Computed properties of AuAgGa6 (R-3m)

This crystal was derived from AuAgTl6 (R-3m; itself made from AgGa3 by substitution) by replacing Tl by Hg, then replacing Hg by Ga.

How was it computed?
The geometry is from PBE (VASP, 450 eV cutoff) under symmetry constraints. Values from the machine-learned potential PET-OMat-S follow a separate relaxation.

Computing times, on virtual CPUs of a shared server
Method | k-points | One run
PBE (VASP) | 9×9×9 | 4.1 min on 2 CPUs
r2SCAN+rVV10 (VASP) | 9×9×9 | 4 min on 8 CPUs
PET-OMat-S | n/a | under 1 s on 1 CPU
One run is the wall time to compute the 8-atom cell from scratch, at fixed geometry with those k-points, plus any analysis of its bands, orbitals and charges, which differs between methods.

An atom moved by 1.0 Å as the cell relaxed, so its bonds may not be those that it was built with. The cell's proportions changed by 32% as it relaxed. A machine-learned potential finds that this structure, once disturbed, distorts and gains at least 29 meV per atom. The density of states is a broadened average over interpolated bands, and can be 20% or more from the value at the Fermi level itself.

What does the calculation predict?
Formation energy (eV/atom): PBE gives −0.013, PET-OMat-S gives −0.010
Volume per atom (Å³): PBE gives 19.50, PET-OMat-S gives 19.66
Density of states at E_F (states/eV per atom): PBE gives 0.36

It has no band gap in PBE, and the states at the Fermi level are mainly Ga p and Ga s.

What is known of its stability?
At 0 K, PET-OMat-S finds a vibration that is very soft or unstable.

Where are the atoms?
The crystal is trigonal (R-3m). Its primitive cell in extended XYZ format, in Å:
8
Lattice="2.2965 3.9776 0 -2.2965 3.9776 0 0 -2.6518 8.5406" pbc="T T T"
Ag 0 0 0
Au 0 2.652 4.27
Ga 0 2.652 1.68
Ga 0 0 3.375
Ga 0 5.304 1.169
Ga 0 5.304 5.166
Ga 0 2.652 6.86
Ga 0 0 7.371